Relaxed structures: BeHgS2

In BeHgS2, one Be atom in 8 was replaced by B, Al or Ga. All runs used one cell of 32 atoms, in which the atoms and the lattice relaxed.

B substituting for Be in BeHgS2 (P-4m2), 1 in 8, relaxed in r2SCAN:
{"group": "I-42m", "cell": {"a": 10.33, "c": 11.644}, "sites": [["B", "2a", 0, 0, 0], ["Be", "2b", 0, 0, 0.5], ["Be", "4c", 0, 0.5, 0], ["Be", "8i", 0.2461, 0.2461, 0.9948], ["Hg", "16j", 0.0029, 0.2485, 0.7484], ["S", "8i", 0.1135, 0.1135, 0.0915], ["S", "8i", 0.1282, 0.1282, 0.593], ["S", "16j", 0.1238, 0.3742, 0.9025]]}

B substituting for Be in BeHgS2 (P-4m2), 1 in 8, relaxed in PBEsol:
{"group": "I-42m", "cell": {"a": 10.267, "c": 11.503}, "sites": [["B", "2a", 0, 0, 0], ["Be", "2b", 0, 0, 0.5], ["Be", "4c", 0, 0.5, 0], ["Be", "8i", 0.2455, 0.2455, 0.9951], ["Hg", "16j", 0.0028, 0.2483, 0.7482], ["S", "8i", 0.1137, 0.1137, 0.092], ["S", "8i", 0.1283, 0.1283, 0.5927], ["S", "16j", 0.1237, 0.3741, 0.9024]]}

Al substituting for Be in BeHgS2 (P-4m2), 1 in 8, relaxed in r2SCAN:
{"group": "I-42m", "cell": {"a": 10.488, "c": 11.627}, "sites": [["Al", "2a", 0, 0, 0], ["Be", "2b", 0, 0, 0.5], ["Be", "4c", 0, 0.5, 0], ["Be", "8i", 0.2472, 0.2472, 0.4986], ["Hg", "16j", 0.0081, 0.256, 0.7465], ["S", "8i", 0.1243, 0.1243, 0.5948], ["S", "8i", 0.1309, 0.1309, 0.103], ["S", "16j", 0.125, 0.375, 0.9047]]}

Al substituting for Be in BeHgS2 (P-4m2), 1 in 8, relaxed in PBEsol:
{"group": "I-42m", "cell": {"a": 10.437, "c": 11.475}, "sites": [["Al", "2a", 0, 0, 0], ["Be", "2b", 0, 0, 0.5], ["Be", "4c", 0, 0.5, 0], ["Be", "8i", 0.2469, 0.2469, 0.4986], ["Hg", "16j", 0.0072, 0.2559, 0.7465], ["S", "8i", 0.1241, 0.1241, 0.5952], ["S", "8i", 0.132, 0.132, 0.104], ["S", "16j", 0.1248, 0.3749, 0.9047]]}

Ga substituting for Be in BeHgS2 (P-4m2), 1 in 8, relaxed in r2SCAN:
{"group": "I-42m", "cell": {"a": 10.489, "c": 11.637}, "sites": [["Be", "2b", 0, 0, 0.5], ["Be", "4c", 0, 0.5, 0], ["Be", "8i", 0.2471, 0.2471, 0.4987], ["Ga", "2a", 0, 0, 0], ["Hg", "16j", 0.0079, 0.2563, 0.7462], ["S", "8i", 0.1242, 0.1242, 0.5949], ["S", "8i", 0.1323, 0.1323, 0.1047], ["S", "16j", 0.1248, 0.3748, 0.9049]]}

Ga substituting for Be in BeHgS2 (P-4m2), 1 in 8, relaxed in PBEsol:
{"group": "I-42m", "cell": {"a": 10.472, "c": 11.428}, "sites": [["Be", "2b", 0, 0, 0.5], ["Be", "4c", 0, 0.5, 0], ["Be", "8i", 0.2466, 0.2466, 0.4988], ["Ga", "2a", 0, 0, 0], ["Hg", "16j", 0.0066, 0.256, 0.7461], ["S", "8i", 0.1239, 0.1239, 0.5955], ["S", "8i", 0.1337, 0.1337, 0.106], ["S", "16j", 0.1246, 0.3746, 0.9049]]}
